Orthorhombic CdZn3Se3Te from first principles

This crystal was built from CdZn3Se3Te (R3m; itself made from CdZn3Se4 by substitution) by rearranging the Se and Te atoms into a pattern of space group Imm2.

How was it computed?
The geometry is from HSE06 (VASP, 450 eV cutoff) under symmetry constraints. Values from r2SCAN (VASP) follow a separate relaxation.

Computing times, on virtual CPUs of a shared Intel Xeon server
Method | k-points | One run
HSE06 (VASP) | 2×2×2 | not given
r2SCAN (VASP) | 4×4×4 | not given
GLLB-SC (GPAW) | 4×4×4 | 3.7 min on 4 CPUs
DD-RSH-CAM (VASP) | 2×2×2 | not given
One run is the wall time to compute the 16-atom cell from scratch, at fixed geometry with those k-points, plus any analysis of its bands, orbitals and charges, which differs between methods. One run of DD-RSH-CAM (VASP) leaves out the run for its permittivity. Semilocal runs correct the energies, forces and stresses of HSE06 (VASP) for a coarse k-mesh, and a single run's time leaves them out.

Spin-orbit coupling is left out of the properties listed below, though the crystal holds Te. The HSE06 k-mesh is coarse, which can put its gap about 0.05 eV off.

Where are the atoms?
data_CdZn3Se3Te
_symmetry_space_group_name_H-M 'Imm2'
_symmetry_Int_Tables_number 44
_cell_length_a 8.369
_cell_length_b 8.389
_cell_length_c 11.838
_cell_angle_alpha 90
_cell_angle_beta 90
_cell_angle_gamma 90
loop_
_atom_site_label
_atom_site_fract_x
_atom_site_fract_y
_atom_site_fract_z
Zn1 0 0 0.5059
Zn2 0 0 0.9944
Zn3 0.251 0.2595 0.2416
Se1 0 0.2407 0.6254
Se2 0 0.2367 0.1266
Se3 0.2394 0 0.865
Te1 0.2415 0 0.3657
Cd1 0 0.5 0.0081
Cd2 0 0.5 0.4944

What does the calculation predict?
Property | Method and value
Band gap (eV) | HSE06 gives 1.47, r2SCAN gives 1.01
Formation energy (eV/atom) | HSE06 gives −0.753, r2SCAN gives −0.726
Volume per atom (Å³) | HSE06 gives 25.97, r2SCAN gives 25.64

In HSE06 the gap is direct in this ordered cell; the conduction edge is mainly Zn s and Se s. Local-orbital LDA in the program GPAW disagrees on the band gap, giving 0.32 eV. GAM typically makes a semiconductor's gap 0.7 eV too narrow. GAM in the program VASP disagrees on the band gap, giving 0.47 eV.

What is known of its stability?
At 0 K, the machine-learned potential PET-MAD-S 1.6+D3(BJ) finds no imaginary vibration at the zone centre. In HSE06 another ordering, of space group R3m, lies 2 meV/atom lower.